MnFe2CoNi2 (P2/m)

The starting structure is that of NiFe (P4/mmm), with 1/3 of the Ni replaced by Co and 1/3 of the Fe replaced by Mn in one ordered arrangement.

Method
GPAW relaxed the cell in PBE, with GPAW's PBE PAW data sets, plane waves to 650 eV, Gaussian smearing of 0.1 eV. That geometry also served for LDA (VASP) and all-electron LDA (VWN) (FLEUR).

Computing times, on virtual CPUs of a shared server
Method | k-points | One run
PBE (GPAW) | 9×14×6 | 5.2 min on 8 CPUs
LDA (VASP) | 9×14×6 | not given
LDA (VWN) (FLEUR) | 9×14×6 | not given
One run is the wall time to compute the 6-atom cell from scratch, at fixed geometry with those k-points, plus any analysis of its bands, orbitals and charges, which differs between methods.

The density of states is a broadened average over interpolated bands, and can be 20% or more from the value at the Fermi level itself. The formation energy's elemental references include antiferromagnetic fcc Mn. Bulk MnFe2CoNi2 was computed with parallel spins. At its relaxed geometry under PBE, one antiparallel start ends about 75 meV per magnetic atom higher, and no other order was tried. The k-mesh alone can make changes of about 3% in the density of states, so its trend here is hardly resolved.

Structure
The crystal is monoclinic (P2/m). Its primitive cell in fractional coordinates:
a, b, c = 4.173, 2.763, 6.255 Å; α, β, γ = 90°, 102.3°, 90°
Mn 0 0 0
Fe 0.627 0 0.3386
Fe 0.373 0 0.6614
Co 0.5 0.5 0
Ni 0.1202 0.5 0.3307
Ni 0.8798 0.5 0.6693

Properties
Property | Method and value
Formation energy (eV/atom) | PBE gives −0.005
Spin moment per atom (μB) | PBE gives 1.97, LDA gives 1.92, LDA (VWN) gives 1.94
Volume per atom (Å³) | PBE gives 11.74
Density of states at E_F (states/eV per atom) | PBE gives 0.70, LDA gives 0.93, LDA (VWN) gives 0.87

It has no band gap in PBE, and the states at the Fermi level are mainly Fe d and Ni d. The machine-learned potential SevenNet-l3i5 has no result, as it relaxes the parent to another structure. The force field MEAM has no result, as it relaxes the parent to another structure.